Relaxed structures: CaSnO3

In CaSnO3, one Sn atom in 8 was replaced by Ga, Pb or Bi. All runs used one cell of 40 atoms, in which the atoms and the lattice relaxed.

CaSnO3 (R-3), relaxed in LC-ωPBE (our DFT code):
{"group": "R-3", "cell": {"a": 5.472, "c": 15.295}, "sites": [["Ca", "6c", 0, 0, 0.1376], ["O", "18f", 0.0185, 0.6289, 0.9249], ["Sn", "6c", 0, 0, 0.3451]]}

Ga substituting for Sn in CaSnO3 (R-3), 1 in 8, spin-polarized, relaxed in r2SCAN (our DFT code):
{"group": "R3", "cell": {"a": 10.955, "c": 15.279}, "sites": [["Ca", "3a", 0, 0, 0.1371], ["Ca", "3a", 0, 0, 0.8587], ["Ca", "9b", 0.001, 0.501, 0.1378], ["Ca", "9b", 0.1677, 0.3373, 0.1969], ["Ga", "3a", 0, 0, 0.6547], ["O", "9b", 0.0086, 0.3151, 0.0762], ["O", "9b", 0.0088, 0.8137, 0.0759], ["O", "9b", 0.0129, 0.8607, 0.7419], ["O", "9b", 0.027, 0.6758, 0.59], ["O", "9b", 0.0276, 0.1701, 0.5927], ["O", "9b", 0.1484, 0.4702, 0.5902], ["O", "9b", 0.1571, 0.0167, 0.2573], ["O", "9b", 0.1767, 0.148, 0.4093], ["Sn", "3a", 0, 0, 0.3451], ["Sn", "9b", 0.0008, 0.4998, 0.6545], ["Sn", "9b", 0.0053, 0.5036, 0.3455]]}

Ga substituting for Sn in CaSnO3 (R-3), 1 in 8, spin-polarized, relaxed in PBEsol (our DFT code):
{"group": "R3", "cell": {"a": 10.958, "c": 15.203}, "sites": [["Ca", "3a", 0, 0, 0.1371], ["Ca", "3a", 0, 0, 0.8586], ["Ca", "9b", 0.001, 0.501, 0.1376], ["Ca", "9b", 0.1677, 0.3376, 0.1973], ["Ga", "3a", 0, 0, 0.6542], ["O", "9b", 0.009, 0.3156, 0.077], ["O", "9b", 0.0093, 0.8143, 0.0766], ["O", "9b", 0.0119, 0.8605, 0.7424], ["O", "9b", 0.0268, 0.676, 0.5892], ["O", "9b", 0.028, 0.1706, 0.5918], ["O", "9b", 0.149, 0.4702, 0.5894], ["O", "9b", 0.1565, 0.0158, 0.2567], ["O", "9b", 0.1773, 0.1486, 0.4102], ["Sn", "3a", 0, 0, 0.3456], ["Sn", "9b", 0.0009, 0.4997, 0.6541], ["Sn", "9b", 0.0055, 0.5038, 0.346]]}

Ga substituting for Sn in CaSnO3 (R-3), 1 in 8, spin-polarized, relaxed in LC-ωPBE (our DFT code):
{"group": "R3", "cell": {"a": 10.906, "c": 15.255}, "sites": [["Ca", "3a", 0, 0, 0.1374], ["Ca", "3a", 0, 0, 0.8597], ["Ca", "9b", 0.0014, 0.5003, 0.1379], ["Ca", "9b", 0.1681, 0.337, 0.1971], ["Ga", "3a", 0, 0, 0.6494], ["O", "9b", 0.0076, 0.8118, 0.0753], ["O", "9b", 0.0091, 0.3143, 0.0754], ["O", "9b", 0.0169, 0.8627, 0.7425], ["O", "9b", 0.0282, 0.6755, 0.5908], ["O", "9b", 0.0294, 0.1708, 0.5937], ["O", "9b", 0.1466, 0.4699, 0.5907], ["O", "9b", 0.1574, 0.0176, 0.2583], ["O", "9b", 0.1759, 0.1477, 0.4086], ["Sn", "3a", 0, 0, 0.3448], ["Sn", "9b", 0.0002, 0.5002, 0.6549], ["Sn", "9b", 0.0031, 0.5012, 0.3445]]}

Ga substituting for Sn in CaSnO3 (R-3), 1 in 8, spin-polarized, relaxed in HSE06 (our DFT code):
{"group": "R3", "cell": {"a": 10.934, "c": 15.337}, "sites": [["Ca", "3a", 0, 0, 0.1369], ["Ca", "3a", 0, 0, 0.8599], ["Ca", "9b", 0.0021, 0.5012, 0.1386], ["Ca", "9b", 0.1668, 0.3361, 0.1969], ["Ga", "3a", 0, 0, 0.6506], ["O", "9b", 0.0076, 0.8129, 0.0749], ["O", "9b", 0.0086, 0.3151, 0.0757], ["O", "9b", 0.0155, 0.8645, 0.7427], ["O", "9b", 0.0263, 0.1711, 0.5937], ["O", "9b", 0.0266, 0.6763, 0.5908], ["O", "9b", 0.1477, 0.4709, 0.5904], ["O", "9b", 0.1574, 0.0177, 0.2579], ["O", "9b", 0.1764, 0.1482, 0.4088], ["Sn", "3a", 0, 0, 0.3447], ["Sn", "9b", 0.0007, 0.5005, 0.6548], ["Sn", "9b", 0.0041, 0.5018, 0.344]]}

Pb substituting for Sn in CaSnO3 (R-3), 1 in 8, relaxed in r2SCAN (our DFT code):
{"group": "R3", "cell": {"a": 11.057, "c": 15.305}, "sites": [["Ca", "3a", 0, 0, 0.1374], ["Ca", "3a", 0, 0, 0.8619], ["Ca", "9b", 0.0036, 0.503, 0.8616], ["Ca", "9b", 0.1666, 0.335, 0.4704], ["O", "9b", 0.0105, 0.8171, 0.0761], ["O", "9b", 0.0117, 0.3157, 0.0759], ["O", "9b", 0.024, 0.8602, 0.7455], ["O", "9b", 0.0278, 0.1861, 0.5889], ["O", "9b", 0.0279, 0.6775, 0.5915], ["O", "9b", 0.1501, 0.4755, 0.5913], ["O", "9b", 0.157, 0.0195, 0.2573], ["O", "9b", 0.176, 0.1496, 0.4094], ["Pb", "3a", 0, 0, 0.6508], ["Sn", "3a", 0, 0, 0.3459], ["Sn", "9b", 0.166, 0.8323, 0.9876], ["Sn", "9b", 0.1675, 0.3371, 0.6793]]}

Pb substituting for Sn in CaSnO3 (R-3), 1 in 8, relaxed in PBEsol (our DFT code):
{"group": "R3", "cell": {"a": 11.058, "c": 15.237}, "sites": [["Ca", "3a", 0, 0, 0.1373], ["Ca", "3a", 0, 0, 0.8621], ["Ca", "9b", 0.0034, 0.5028, 0.8617], ["Ca", "9b", 0.1666, 0.3348, 0.4703], ["O", "9b", 0.0111, 0.8178, 0.0768], ["O", "9b", 0.0121, 0.3164, 0.0766], ["O", "9b", 0.0231, 0.86, 0.7462], ["O", "9b", 0.0276, 0.1866, 0.5882], ["O", "9b", 0.0277, 0.6779, 0.5907], ["O", "9b", 0.1507, 0.4755, 0.5906], ["O", "9b", 0.1564, 0.0187, 0.2565], ["O", "9b", 0.1765, 0.1502, 0.4101], ["Pb", "3a", 0, 0, 0.6504], ["Sn", "3a", 0, 0, 0.3463], ["Sn", "9b", 0.1661, 0.8324, 0.9872], ["Sn", "9b", 0.1675, 0.337, 0.6797]]}

Pb substituting for Sn in CaSnO3 (R-3), 1 in 8, relaxed in vdW-DF3-opt2 (Quantum ESPRESSO):
{"group": "R3", "cell": {"a": 11.124, "c": 15.269}, "sites": [["Ca", "3a", 0, 0, 0.1375], ["Ca", "3a", 0, 0, 0.8619], ["Ca", "9b", 0.0034, 0.5029, 0.8616], ["Ca", "9b", "1/6", 0.3349, 0.4704], ["O", "9b", 0.0113, 0.8182, 0.0769], ["O", "9b", 0.0123, 0.3168, 0.0768], ["O", "9b", 0.0227, 0.8599, 0.7464], ["O", "9b", 0.0273, 0.1867, 0.5882], ["O", "9b", 0.0275, 0.6782, 0.5905], ["O", "9b", 0.1511, 0.4756, 0.5903], ["O", "9b", 0.1562, 0.0183, 0.2563], ["O", "9b", 0.1768, 0.1507, 0.4104], ["Pb", "3a", 0, 0, 0.6497], ["Sn", "3a", 0, 0, 0.347], ["Sn", "9b", 0.1661, 0.8324, 0.9865], ["Sn", "9b", 0.1675, 0.3369, 0.6803]]}

Pb substituting for Sn in CaSnO3 (R-3), 1 in 8, relaxed in LC-ωPBE (our DFT code):
{"group": "R3", "cell": {"a": 10.99, "c": 15.297}, "sites": [["Ca", "3a", 0, 0, 0.1375], ["Ca", "3a", 0, 0, 0.8621], ["Ca", "9b", 0.003, 0.5024, 0.8618], ["Ca", "9b", 0.1668, 0.3348, 0.4705], ["O", "9b", 0.01, 0.8159, 0.0752], ["O", "9b", 0.0109, 0.3148, 0.0751], ["O", "9b", 0.024, 0.8609, 0.7439], ["O", "9b", 0.0283, 0.6767, 0.5923], ["O", "9b", 0.0284, 0.1838, 0.59], ["O", "9b", 0.1489, 0.4746, 0.5922], ["O", "9b", 0.1575, 0.0203, 0.2581], ["O", "9b", 0.1755, 0.1484, 0.4085], ["Pb", "3a", 0, 0, 0.6516], ["Sn", "3a", 0, 0, 0.3454], ["Sn", "9b", 0.1661, 0.8325, 0.9881], ["Sn", "9b", 0.1674, 0.3366, 0.6788]]}

Pb substituting for Sn in CaSnO3 (R-3), 1 in 8, relaxed in HSE06 (our DFT code):
{"group": "R3", "cell": {"a": 11.032, "c": 15.336}, "sites": [["Ca", "3a", 0, 0, 0.1374], ["Ca", "3a", 0, 0, 0.8621], ["Ca", "9b", 0.0032, 0.5025, 0.8617], ["Ca", "9b", 0.1666, 0.3346, 0.4704], ["O", "9b", 0.0104, 0.8169, 0.0756], ["O", "9b", 0.0111, 0.3156, 0.0754], ["O", "9b", 0.0233, 0.8599, 0.7445], ["O", "9b", 0.0277, 0.677, 0.592], ["O", "9b", 0.028, 0.185, 0.5894], ["O", "9b", 0.1499, 0.4753, 0.5919], ["O", "9b", 0.1571, 0.0194, 0.2578], ["O", "9b", 0.1758, 0.1492, 0.4088], ["Pb", "3a", 0, 0, 0.6514], ["Sn", "3a", 0, 0, 0.3456], ["Sn", "9b", 0.1662, 0.8325, 0.988], ["Sn", "9b", 0.1676, 0.3369, 0.679]]}

Bi substituting for Sn in CaSnO3 (R-3), 1 in 8, spin-polarized, relaxed in r2SCAN (our DFT code):
{"group": "R3", "cell": {"a": 11.095, "c": 15.294}, "sites": [["Bi", "3a", 0, 0, 0.6472], ["Ca", "3a", 0, 0, 0.1371], ["Ca", "3a", 0, 0, 0.8615], ["Ca", "9b", 0.0064, 0.5052, 0.8616], ["Ca", "9b", 0.1668, 0.3368, 0.4699], ["O", "9b", 0.0103, 0.8169, 0.0766], ["O", "9b", 0.0132, 0.3156, 0.0762], ["O", "9b", 0.0268, 0.8619, 0.745], ["O", "9b", 0.0272, 0.1946, 0.5883], ["O", "9b", 0.0287, 0.6785, 0.5919], ["O", "9b", 0.1516, 0.4791, 0.5922], ["O", "9b", 0.1571, 0.0212, 0.2573], ["O", "9b", 0.1756, 0.1505, 0.4097], ["Sn", "3a", 0, 0, 0.3464], ["Sn", "9b", 0.1651, 0.8313, 0.9878], ["Sn", "9b", 0.1676, 0.3398, 0.6794]]}

Bi substituting for Sn in CaSnO3 (R-3), 1 in 8, spin-polarized, relaxed in PBEsol (our DFT code):
{"group": "R3", "cell": {"a": 11.093, "c": 15.23}, "sites": [["Bi", "3a", 0, 0, 0.6473], ["Ca", "3a", 0, 0, 0.1371], ["Ca", "3a", 0, 0, 0.8618], ["Ca", "9b", 0.006, 0.5047, 0.8616], ["Ca", "9b", 0.1668, 0.3364, 0.4699], ["O", "9b", 0.011, 0.8178, 0.0772], ["O", "9b", 0.0134, 0.3164, 0.0769], ["O", "9b", 0.0258, 0.8615, 0.7459], ["O", "9b", 0.0272, 0.1943, 0.5876], ["O", "9b", 0.0283, 0.6789, 0.5912], ["O", "9b", 0.1521, 0.4788, 0.5913], ["O", "9b", 0.1565, 0.0203, 0.2566], ["O", "9b", 0.1761, 0.151, 0.4104], ["Sn", "3a", 0, 0, 0.3467], ["Sn", "9b", 0.1653, 0.8314, 0.9873], ["Sn", "9b", 0.1677, 0.3395, 0.6798]]}

Bi substituting for Sn in CaSnO3 (R-3), 1 in 8, spin-polarized, relaxed in LC-ωPBE (our DFT code):
{"group": "R3", "cell": {"a": 11.028, "c": 15.288}, "sites": [["Bi", "3a", 0, 0, 0.6483], ["Ca", "3a", 0, 0, 0.1371], ["Ca", "3a", 0, 0, 0.862], ["Ca", "9b", 0.0061, 0.5048, 0.8616], ["Ca", "9b", 0.1668, 0.3366, 0.4701], ["O", "9b", 0.0096, 0.8156, 0.0758], ["O", "9b", 0.0125, 0.3146, 0.0754], ["O", "9b", 0.027, 0.8627, 0.7435], ["O", "9b", 0.0277, 0.1924, 0.5893], ["O", "9b", 0.0291, 0.6779, 0.5927], ["O", "9b", 0.1506, 0.4785, 0.5932], ["O", "9b", 0.1577, 0.0222, 0.2582], ["O", "9b", 0.1751, 0.1494, 0.4087], ["Sn", "3a", 0, 0, 0.3458], ["Sn", "9b", 0.1651, 0.8313, 0.9883], ["Sn", "9b", 0.1675, 0.3393, 0.6789]]}

Bi substituting for Sn in CaSnO3 (R-3), 1 in 8, spin-polarized, relaxed in HSE06 (our DFT code):
{"group": "R3", "cell": {"a": 11.071, "c": 15.33}, "sites": [["Bi", "3a", 0, 0, 0.6482], ["Ca", "3a", 0, 0, 0.1371], ["Ca", "3a", 0, 0, 0.862], ["Ca", "9b", 0.006, 0.5047, 0.8616], ["Ca", "9b", 0.1667, 0.3361, 0.47], ["O", "9b", 0.0102, 0.8168, 0.0761], ["O", "9b", 0.0126, 0.3154, 0.0756], ["O", "9b", 0.0262, 0.8614, 0.7442], ["O", "9b", 0.0276, 0.1933, 0.5887], ["O", "9b", 0.0283, 0.6779, 0.5924], ["O", "9b", 0.1514, 0.4789, 0.5927], ["O", "9b", 0.1573, 0.021, 0.2579], ["O", "9b", 0.1754, 0.15, 0.4091], ["Sn", "3a", 0, 0, 0.346], ["Sn", "9b", 0.1654, 0.8315, 0.9881], ["Sn", "9b", 0.1678, 0.3395, 0.6791]]}
